Relaxed structures: CaCuO2

In CaCuO2, a fraction x of the Cu atoms was replaced by Cd. Every composition used one cell of 16 atoms with 4 of these sites, and the atoms and the lattice relaxed.

Ca4CdCu3O8 (I4/mmm), relaxed in PBEsol (Quantum ESPRESSO):
{"group": "I4/mmm", "cell": {"a": 7.871, "c": 6.246}, "sites": [["Ca", "8f", 0.25, 0.25, 0.25], ["Cd", "2a", 0, 0, 0], ["Cu", "2b", 0, 0, 0.5], ["Cu", "4c", 0, 0.5, 0], ["O", "8i", 0, 0.2665, 0], ["O", "8j", 0, 0.2462, 0.5]]}

Ca2CdCuO4 (Cmmm), relaxed in PBEsol (Quantum ESPRESSO):
{"group": "Cmmm", "cell": {"a": 6.208, "b": 8.026, "c": 4.089}, "sites": [["Ca", "4e", 0.25, 0.25, 0], ["Cd", "2c", 0, 0.5, 0.5], ["Cu", "2d", 0, 0, 0.5], ["O", "2a", 0, 0, 0], ["O", "2b", 0, 0.5, 0], ["O", "4j", 0, 0.2296, 0.5]]}

Ca4Cd3CuO8 (I4/mmm), unstable to distortion according to a learned potential, relaxed in PBEsol (Quantum ESPRESSO):
{"group": "I4/mmm", "cell": {"a": 8.296, "c": 6.254}, "sites": [["Ca", "8f", 0.25, 0.25, 0.25], ["Cd", "2b", 0, 0, 0.5], ["Cd", "4c", 0, 0.5, 0], ["Cu", "2a", 0, 0, 0], ["O", "8i", 0, 0.2333, 0], ["O", "8j", 0, 0.2528, 0.5]]}

CaCdO2 (P4/mmm), relaxed in r2SCAN (VASP):
{"group": "P4/mmm", "cell": {"a": 4.281, "c": 3.166}, "sites": [["Ca", "1a", 0, 0, 0], ["Cd", "1d", 0.5, 0.5, 0.5], ["O", "2e", 0, 0.5, 0.5]]}
